Relaxed structures: AgInSe2

In AgInSe2, one In atom in 8 was replaced by Zn, Ge or Sn. All runs used one cell of 32 atoms, in which the atoms and the lattice relaxed.

Zn substituting for In in AgInSe2 (I-42d), 1 in 8, relaxed in r2SCAN (VASP):
{"group": "I-4", "cell": {"a": 8.613, "c": 23.749}, "sites": [["Ag", "4e", 0, 0, 0.2536], ["Ag", "4f", 0, 0.5, 0.0008], ["Ag", "8g", 0.2422, 0.2482, 0.6268], ["In", "2a", 0, 0, 0], ["In", "2b", 0, 0, 0.5], ["In", "2c", 0, 0.5, 0.25], ["In", "8g", 0.2443, 0.7471, 0.6276], ["Se", "8g", 0.0009, 0.2483, 0.9371], ["Se", "8g", 0.0011, 0.7491, 0.1876], ["Se", "8g", 0.0026, 0.7359, 0.6915], ["Se", "8g", 0.0047, 0.2468, 0.4364], ["Zn", "2d", 0, 0.5, 0.75]]}

Zn substituting for In in AgInSe2 (I-42d), 1 in 8, relaxed in PBEsol (VASP):
{"group": "I-4", "cell": {"a": 8.491, "c": 23.783}, "sites": [["Ag", "4e", 0, 0, 0.2528], ["Ag", "4f", 0, 0.5, 0.0008], ["Ag", "8g", 0.2427, 0.2488, 0.6267], ["In", "2a", 0, 0, 0], ["In", "2b", 0, 0, 0.5], ["In", "2c", 0, 0.5, 0.25], ["In", "8g", 0.2438, 0.7477, 0.6275], ["Se", "8g", 0.0008, 0.2616, 0.6918], ["Se", "8g", 0.0009, 0.25, 0.4363], ["Se", "8g", 0.0019, 0.2477, 0.1875], ["Se", "8g", 0.002, 0.7484, 0.9371], ["Zn", "2d", 0, 0.5, 0.75]]}

Ge substituting for In in AgInSe2 (I-42d), 1 in 8, relaxed in r2SCAN (VASP):
{"group": "I-4", "cell": {"a": 8.684, "c": 23.688}, "sites": [["Ag", "4e", 0, 0, 0.2511], ["Ag", "4f", 0, 0.5, 0.0018], ["Ag", "8g", 0.2437, 0.2543, 0.6271], ["Ge", "2d", 0, 0.5, 0.75], ["In", "2a", 0, 0, 0], ["In", "2b", 0, 0, 0.5], ["In", "2c", 0, 0.5, 0.25], ["In", "8g", 0.2487, 0.2508, 0.3751], ["Se", "8g", 0.0009, 0.7545, 0.4365], ["Se", "8g", 0.0021, 0.747, 0.1875], ["Se", "8g", 0.0042, 0.248, 0.9377], ["Se", "8g", 0.0067, 0.7416, 0.6903]]}

Ge substituting for In in AgInSe2 (I-42d), 1 in 8, relaxed in PBEsol (VASP):
{"group": "I-4", "cell": {"a": 8.564, "c": 23.69}, "sites": [["Ag", "4e", 0, 0, 0.2505], ["Ag", "4f", 0, 0.5, 0.002], ["Ag", "8g", 0.2432, 0.2554, 0.6271], ["Ge", "2d", 0, 0.5, 0.75], ["In", "2a", 0, 0, 0], ["In", "2b", 0, 0, 0.5], ["In", "2c", 0, 0.5, 0.25], ["In", "8g", 0.2482, 0.2507, 0.3752], ["Se", "8g", 0.0012, 0.25, 0.1873], ["Se", "8g", 0.0013, 0.2516, 0.9378], ["Se", "8g", 0.0038, 0.745, 0.6904], ["Se", "8g", 0.005, 0.7514, 0.4364]]}

Sn substituting for In in AgInSe2 (I-42d), 1 in 8, relaxed in r2SCAN (VASP):
{"group": "I-4", "cell": {"a": 8.702, "c": 23.913}, "sites": [["Ag", "4e", 0, 0, 0.2484], ["Ag", "4f", 0, 0.5, 0.5025], ["Ag", "8g", 0.2474, 0.2518, 0.6255], ["In", "2a", 0, 0, 0], ["In", "2b", 0, 0, 0.5], ["In", "2c", 0, 0.5, 0.25], ["In", "8g", 0.2435, 0.2535, 0.3767], ["Se", "8g", 0.002, 0.7507, 0.4392], ["Se", "8g", 0.0025, 0.7454, 0.1871], ["Se", "8g", 0.0056, 0.2448, 0.9367], ["Se", "8g", 0.0067, 0.7552, 0.686], ["Sn", "2d", 0, 0.5, 0.75]]}

Sn substituting for In in AgInSe2 (I-42d), 1 in 8, relaxed in PBEsol (VASP):
{"group": "I-4", "cell": {"a": 8.585, "c": 23.892}, "sites": [["Ag", "4e", 0, 0, 0.2483], ["Ag", "4f", 0, 0.5, 0.5018], ["Ag", "8g", 0.2475, 0.2521, 0.6255], ["In", "2a", 0, 0, 0], ["In", "2b", 0, 0, 0.5], ["In", "2c", 0, 0.5, 0.25], ["In", "8g", 0.244, 0.2532, 0.3766], ["Se", "8g", 0.0006, 0.2513, 0.1871], ["Se", "8g", 0.002, 0.2486, 0.9368], ["Se", "8g", 0.0033, 0.7583, 0.6862], ["Se", "8g", 0.0053, 0.7479, 0.4389], ["Sn", "2d", 0, 0.5, 0.75]]}
